Relaxed structures: Cd2Zn2S3Se

In Cd2Zn2S3Se, every Cd atom was replaced by Mg or Hg. Each began in the structure of Cd2Zn2S3Se, and the atoms and the lattice relaxed within its symmetry.

Cd2Zn2S3Se (R3m), relaxed in HSE06 (VASP):
{"group": "R3m", "cell": {"a": 4.041, "c": 39.868}, "sites": [["Cd", "3a", 0, 0, 0.0027], ["Cd", "3a", 0, 0, 0.2484], ["S", "3a", 0, 0, 0.0665], ["S", "3a", 0, 0, 0.312], ["S", "3a", 0, 0, 0.5581], ["Se", "3a", 0, 0, 0.8123], ["Zn", "3a", 0, 0, 0.4995], ["Zn", "3a", 0, 0, 0.7505]]}

Cd2Zn2S3Se (R3m), relaxed in PBEsol (VASP):
{"group": "R3m", "cell": {"a": 3.997, "c": 39.489}, "sites": [["Cd", "3a", 0, 0, 0.7515], ["Cd", "3a", 0, 0, 0.997], ["S", "3a", 0, 0, 0.4422], ["S", "3a", 0, 0, 0.688], ["S", "3a", 0, 0, 0.9332], ["Se", "3a", 0, 0, 0.1878], ["Zn", "3a", 0, 0, 0.2497], ["Zn", "3a", 0, 0, 0.5006]]}

Mg2Zn2S3Se (R3m), relaxed in HSE06 (VASP):
{"group": "R3m", "cell": {"a": 3.967, "c": 38.876}, "sites": [["Mg", "3a", 0, 0, 0.7507], ["Mg", "3a", 0, 0, 0.9995], ["S", "3a", 0, 0, 0.4383], ["S", "3a", 0, 0, 0.6876], ["S", "3a", 0, 0, 0.9364], ["Se", "3a", 0, 0, 0.1876], ["Zn", "3a", 0, 0, 0.2511], ["Zn", "3a", 0, 0, 0.4987]]}

Mg2Zn2S3Se (R3m), relaxed in PBEsol (VASP):
{"group": "R3m", "cell": {"a": 3.939, "c": 38.658}, "sites": [["Mg", "3a", 0, 0, 0.001], ["Mg", "3a", 0, 0, 0.2491], ["S", "3a", 0, 0, 0.0644], ["S", "3a", 0, 0, 0.3123], ["S", "3a", 0, 0, 0.5609], ["Se", "3a", 0, 0, 0.8123], ["Zn", "3a", 0, 0, 0.5009], ["Zn", "3a", 0, 0, 0.7491]]}

Mg2Zn2S3Se (R3m), relaxed in r2SCAN (VASP):
{"group": "R3m", "cell": {"a": 3.952, "c": 38.742}, "sites": [["Mg", "3a", 0, 0, 0.0007], ["Mg", "3a", 0, 0, 0.2492], ["S", "3a", 0, 0, 0.0639], ["S", "3a", 0, 0, 0.3123], ["S", "3a", 0, 0, 0.5613], ["Se", "3a", 0, 0, 0.8123], ["Zn", "3a", 0, 0, 0.5012], ["Zn", "3a", 0, 0, 0.749]]}

Hg2Zn2S3Se (R3m), relaxed in HSE06 (VASP):
{"group": "R3m", "cell": {"a": 4.055, "c": 40.012}, "sites": [["Hg", "3a", 0, 0, 0.7515], ["Hg", "3a", 0, 0, 0.9967], ["S", "3a", 0, 0, 0.4425], ["S", "3a", 0, 0, 0.6881], ["S", "3a", 0, 0, 0.933], ["Se", "3a", 0, 0, 0.1878], ["Zn", "3a", 0, 0, 0.2494], ["Zn", "3a", 0, 0, 0.5009]]}

Hg2Zn2S3Se (R3m), relaxed in PBEsol (VASP):
{"group": "R3m", "cell": {"a": 4.014, "c": 39.724}, "sites": [["Hg", "3a", 0, 0, 0.0038], ["Hg", "3a", 0, 0, 0.2485], ["S", "3a", 0, 0, 0.0674], ["S", "3a", 0, 0, 0.3117], ["S", "3a", 0, 0, 0.5569], ["Se", "3a", 0, 0, 0.812], ["Zn", "3a", 0, 0, 0.499], ["Zn", "3a", 0, 0, 0.7506]]}

Hg2Zn2S3Se (R3m), held on the lattice of Cd2Zn2S3Se, relaxed in HSE06 (VASP):
{"group": "R3m", "cell": {"a": 4.042, "c": 39.871}, "sites": [["Hg", "3a", 0, 0, 0.7515], ["Hg", "3a", 0, 0, 0.9966], ["S", "3a", 0, 0, 0.4426], ["S", "3a", 0, 0, 0.6881], ["S", "3a", 0, 0, 0.933], ["Se", "3a", 0, 0, 0.1879], ["Zn", "3a", 0, 0, 0.2494], ["Zn", "3a", 0, 0, 0.5009]]}

Hg2Zn2S3Se (R3m), held on the lattice of Cd2Zn2S3Se, relaxed in PBEsol (VASP):
{"group": "R3m", "cell": {"a": 3.997, "c": 39.489}, "sites": [["Hg", "3a", 0, 0, 0.0039], ["Hg", "3a", 0, 0, 0.2485], ["S", "3a", 0, 0, 0.0676], ["S", "3a", 0, 0, 0.3118], ["S", "3a", 0, 0, 0.5569], ["Se", "3a", 0, 0, 0.812], ["Zn", "3a", 0, 0, 0.4988], ["Zn", "3a", 0, 0, 0.7505]]}

Hg2Zn2S3Se (R3m), held on the lattice of Cd2Zn2S3Se, relaxed in r2SCAN (VASP):
{"group": "R3m", "cell": {"a": 4.023, "c": 39.799}, "sites": [["Hg", "3a", 0, 0, 0.7516], ["Hg", "3a", 0, 0, 0.996], ["S", "3a", 0, 0, 0.4435], ["S", "3a", 0, 0, 0.6884], ["S", "3a", 0, 0, 0.9323], ["Se", "3a", 0, 0, 0.1879], ["Zn", "3a", 0, 0, 0.2491], ["Zn", "3a", 0, 0, 0.5012]]}
